Relaxed structures: TiWAlC

The Ti and W atoms of TiWAlC were arranged in different patterns on the sites that they share. All patterns used one cell of 16 atoms with 8 of these sites, and the atoms and the lattice relaxed.

TiWAlC (P-3m1), relaxed in LDA (VASP):
{"group": "P-3m1", "cell": {"a": 2.99, "c": 13.455}, "sites": [["Al", "2d", "1/3", "2/3", 0.2509], ["C", "1a", 0, 0, 0], ["C", "1b", 0, 0, 0.5], ["Ti", "2d", "1/3", "2/3", 0.915], ["W", "2d", "1/3", "2/3", 0.5905]]}

TiWAlC (P63mc), relaxed in LDA (VASP):
{"group": "P6_3mc", "cell": {"a": 2.98, "c": 13.458}, "sites": [["Al", "2b", "1/3", "2/3", 0.2497], ["C", "2a", 0, 0, 0.4984], ["Ti", "2b", "1/3", "2/3", 0.9135], ["W", "2b", "1/3", "2/3", 0.5885]]}

TiWAlC (P-6m2), P-6m2 order with 33% unlike pairs, relaxed in LDA (VASP) (doubtful):
{"group": "P-6m2", "cell": {"a": 2.985, "c": 13.448}, "sites": [["Al", "1c", "1/3", "2/3", 0], ["Al", "1f", "2/3", "1/3", 0.5], ["C", "2g", 0, 0, 0.2509], ["Ti", "2h", "1/3", "2/3", 0.3349], ["W", "2i", "2/3", "1/3", 0.1608]]}
